Al3PNSb (Imm2)

Al3PNSb was modelled from Ga3PAsSb (Imm2; itself made from GaP by substitution) by replacing As by N, then replacing Ga by Al.

We optimised the atoms and lattice with plane-wave PBE in VASP, keeping the symmetry. For comparison we relaxed it with the machine-learned potential MACE-MPA-0.

Computing times, on virtual CPUs of a shared server
Method | k-points | One run
PBE (VASP) | 10×10×10 | 4.6 min on 1 CPU
MACE-MPA-0 | n/a | under 1 s on 1 CPU
One run is the wall time to compute the 6-atom cell from scratch, at fixed geometry with those k-points, plus any analysis of its bands, orbitals and charges, which differs between methods.

The density of states is a broadened average over interpolated bands, and can be 20% or more from the value at the Fermi level itself. The formation energy's elemental references include orthorhombic P.

data_Al3PNSb
_symmetry_space_group_name_H-M 'Imm2'
_symmetry_Int_Tables_number 44
_cell_length_a 3.673
_cell_length_b 3.861
_cell_length_c 16.092
_cell_angle_alpha 90
_cell_angle_beta 90
_cell_angle_gamma 90
loop_
_atom_site_label
_atom_site_fract_x
_atom_site_fract_y
_atom_site_fract_z
P1 0.5 0 0.4385
Al1 0 0 0.0242
Al2 0 0 0.3486
Al3 0 0 0.6221
N1 0.5 0 0.0754
Sb1 0 0.5 0.2412

Method | Formation energy (eV/atom) | Volume per atom (Å³) | Bulk modulus (GPa) | Density of states at E_F (states/eV per atom)
PBE | −0.347 | 19.02 | n/a | 0.21
MACE-MPA-0 | −0.475 | 18.73 | 93 | n/a

It has no band gap in PBE.

At 0 K, MACE-MPA-0 finds no imaginary vibration in a supercell of 24 atoms.